TaCu5Al2 (P4/mmm)

This crystal was built from TiCu5Al2 (P4/mmm) by replacing Ti by Ta.

How was it computed?
We optimised the atoms and lattice with plane-wave r2SCAN in our DFT code, keeping the symmetry. For comparison we relaxed it with the hybrid HSE06 (our DFT code) and PBEsol (our DFT code).

Computing times, on virtual CPUs of a shared AMD EPYC server
Method | k-points | One run
r2SCAN (our DFT code) | 8×8×6 | 41 s on 1 CPU
r2SCAN (VASP) | 8×8×6 | not given
PBEsol (our DFT code) | 8×8×6 | 33 s on 1 CPU
MS2 (VASP) | 8×8×6 | not given
HSE06 (our DFT code) | 7×7×5 | 83 s on 4 CPUs
One run is the wall time to compute the 8-atom cell from scratch, at fixed geometry with those k-points, plus any analysis of its bands, orbitals and charges, which differs between methods.

The cell's proportions changed by 23% as it relaxed. HSE06 tends to make a metal's bands too wide and its moments too large, so a GGA is often nearer to measurement. The density of states is a broadened average over interpolated bands, and can be 20% or more from the value at the Fermi level itself.

Where are the atoms?
The crystal is tetragonal (P4/mmm). Its primitive cell in extended XYZ format, in Å:
8
Lattice="3.9666 0 0 0 3.9666 0 0 0 6.6504" pbc="T T T"
Al 0 0 3.325
Al 1.983 1.983 0
Ta 0 0 0
Cu 1.983 1.983 3.325
Cu 0 1.983 1.774
Cu 0 1.983 4.877
Cu 1.983 0 1.774
Cu 1.983 0 4.877

What does the calculation predict?
Property | Method and value
Formation energy (eV/atom) | r2SCAN gives −0.121, HSE06 gives −0.112, PBEsol gives −0.115
Volume per atom (Å³) | r2SCAN gives 13.08, HSE06 gives 13.39, PBEsol gives 12.96
Bulk modulus (GPa) | HSE06 gives 142, PBEsol gives 160
Density of states at E_F (states/eV per atom) | r2SCAN gives 0.33, HSE06 gives 0.24, PBEsol gives 0.34
Shear modulus (GPa) | PBEsol gives 63
Debye temperature from elasticity (K) | PBEsol gives 378

It has no band gap in r2SCAN, and the states at the Fermi level are mainly Ta d and Cu d. It has none in HSE06 either. The force field EAM disagrees on the shear modulus, giving 23 GPa.

What is known of its stability?
At 0 K, r2SCAN finds no imaginary vibration at the zone centre, though the machine-learned potential PET-MAD-S 1.6 finds it unstable, with imaginary vibration in a supercell of 64 atoms (down to 28i cm⁻¹).